Relaxed structures: SiO2

A uniaxial stress strained SiO2 along [001]. Positive strain is tensile. The atoms and the rest of the lattice relaxed, so that the only stress is the imposed one.

SiO2 (C2221), -1% uniaxial strain along [001], relaxed in HSE06 (our DFT code):
{"group": "C222_1", "cell": {"a": 5.008, "b": 8.883, "c": 8.264}, "sites": [["O", "4a", 0.1647, 0, 0.5], ["O", "4b", 0, 0.1574, 0.75], ["O", "8c", 0.1726, 0.2225, 0.0425], ["Si", "8c", 0.0782, 0.1646, 0.5624]]}

SiO2 (C2221), -1% uniaxial strain along [001], relaxed in PBEsol (our DFT code):
{"group": "C222_1", "cell": {"a": 4.972, "b": 8.87, "c": 8.239}, "sites": [["O", "4a", 0.1862, 0, 0.5], ["O", "4b", 0, 0.1549, 0.75], ["O", "8c", 0.163, 0.219, 0.0481], ["Si", "8c", 0.088, 0.1641, 0.5625]]}

SiO2 (C2221), -1% uniaxial strain along [001], relaxed in r2SCAN (our DFT code):
{"group": "C222_1", "cell": {"a": 4.914, "b": 8.846, "c": 8.128}, "sites": [["O", "4a", 0.1989, 0, 0.5], ["O", "4b", 0, 0.1538, 0.75], ["O", "8c", 0.149, 0.2201, 0.0525], ["Si", "8c", 0.0987, 0.1637, 0.5626]]}

SiO2 (C2221), -1% uniaxial strain along [001], relaxed in LDA (VASP):
{"group": "C222_1", "cell": {"a": 4.89, "b": 8.874, "c": 8.059}, "sites": [["O", "4a", 0.2065, 0, 0.5], ["O", "4b", 0, 0.154, 0.75], ["O", "8c", 0.1349, 0.2228, 0.0569], ["Si", "8c", 0.1076, 0.1637, 0.5626]]}

SiO2 (C2221), -2% uniaxial strain along [001], relaxed in HSE06 (our DFT code):
{"group": "C222_1", "cell": {"a": 4.988, "b": 8.907, "c": 8.181}, "sites": [["O", "4a", 0.1738, 0, 0.5], ["O", "4b", 0, 0.157, 0.75], ["O", "8c", 0.1586, 0.2247, 0.0472], ["Si", "8c", 0.0876, 0.1645, 0.5622]]}

SiO2 (C2221), -2% uniaxial strain along [001], relaxed in PBEsol (our DFT code):
{"group": "C222_1", "cell": {"a": 4.951, "b": 8.895, "c": 8.156}, "sites": [["O", "4a", 0.1947, 0, 0.5], ["O", "4b", 0, 0.1544, 0.75], ["O", "8c", 0.1502, 0.2211, 0.0524], ["Si", "8c", 0.0966, 0.164, 0.5622]]}

SiO2 (C2221), -2% uniaxial strain along [001], relaxed in r2SCAN (our DFT code):
{"group": "C222_1", "cell": {"a": 4.896, "b": 8.869, "c": 8.046}, "sites": [["O", "4a", 0.2065, 0, 0.5], ["O", "4b", 0, 0.1533, 0.75], ["O", "8c", 0.1383, 0.2218, 0.0561], ["Si", "8c", 0.1062, 0.1636, 0.5623]]}

SiO2 (C2221), -2% uniaxial strain along [001], relaxed in LDA (VASP):
{"group": "C222_1", "cell": {"a": 4.87, "b": 8.895, "c": 7.977}, "sites": [["O", "4a", 0.214, 0, 0.5], ["O", "4b", 0, 0.1536, 0.75], ["O", "8c", 0.1247, 0.2244, 0.0603], ["Si", "8c", 0.1149, 0.1636, 0.5624]]}

SiO2 (C2221), -3% uniaxial strain along [001], relaxed in HSE06 (our DFT code):
{"group": "C222_1", "cell": {"a": 4.969, "b": 8.929, "c": 8.097}, "sites": [["O", "4a", 0.182, 0, 0.5], ["O", "4b", 0, 0.1567, 0.75], ["O", "8c", 0.1467, 0.2265, 0.0512], ["Si", "8c", 0.0958, 0.1644, 0.5619]]}

SiO2 (C2221), -3% uniaxial strain along [001], relaxed in PBEsol (our DFT code):
{"group": "C222_1", "cell": {"a": 4.932, "b": 8.918, "c": 8.073}, "sites": [["O", "4a", 0.2025, 0, 0.5], ["O", "4b", 0, 0.154, 0.75], ["O", "8c", 0.139, 0.223, 0.0562], ["Si", "8c", 0.1043, 0.1639, 0.562]]}

SiO2 (C2221), -3% uniaxial strain along [001], relaxed in r2SCAN (our DFT code):
{"group": "C222_1", "cell": {"a": 4.879, "b": 8.889, "c": 7.964}, "sites": [["O", "4a", 0.2137, 0, 0.5], ["O", "4b", 0, 0.1528, 0.75], ["O", "8c", 0.1288, 0.2233, 0.0594], ["Si", "8c", 0.113, 0.1635, 0.562]]}

SiO2 (C2221), -3% uniaxial strain along [001], relaxed in LDA (VASP):
{"group": "C222_1", "cell": {"a": 4.852, "b": 8.916, "c": 7.896}, "sites": [["O", "4a", 0.2207, 0, 0.5], ["O", "4b", 0, 0.1533, 0.75], ["O", "8c", 0.1153, 0.2259, 0.0635], ["Si", "8c", 0.1216, 0.1635, 0.5621]]}

SiO2 (C2221), -3% uniaxial strain along [001], other dimensions held, relaxed in HSE06 (our DFT code):
{"group": "C222_1", "cell": {"a": 5.03, "b": 8.857, "c": 8.097}, "sites": [["O", "4a", 0.1782, 0, 0.5], ["O", "4b", 0, 0.1586, 0.75], ["O", "8c", 0.1522, 0.2255, 0.0493], ["Si", "8c", 0.0921, 0.1655, 0.5615]]}

SiO2 (C2221), -3% uniaxial strain along [001], other dimensions held, relaxed in PBEsol (our DFT code):
{"group": "C222_1", "cell": {"a": 4.99, "b": 8.841, "c": 8.073}, "sites": [["O", "4a", 0.1998, 0, 0.5], ["O", "4b", 0, 0.1558, 0.75], ["O", "8c", 0.1443, 0.2216, 0.0546], ["Si", "8c", 0.101, 0.1649, 0.5617]]}

SiO2 (C2221), -3% uniaxial strain along [001], other dimensions held, relaxed in r2SCAN (our DFT code):
{"group": "C222_1", "cell": {"a": 4.934, "b": 8.818, "c": 7.964}, "sites": [["O", "4a", 0.211, 0, 0.5], ["O", "4b", 0, 0.1545, 0.75], ["O", "8c", 0.1333, 0.2222, 0.058], ["Si", "8c", 0.11, 0.1645, 0.5617]]}

SiO2 (C2221), -3% uniaxial strain along [001], other dimensions held, relaxed in LDA (VASP):
{"group": "C222_1", "cell": {"a": 4.911, "b": 8.846, "c": 7.896}, "sites": [["O", "4a", 0.2176, 0, 0.5], ["O", "4b", 0, 0.1551, 0.75], ["O", "8c", 0.1201, 0.2249, 0.0621], ["Si", "8c", 0.1184, 0.1645, 0.5618]]}
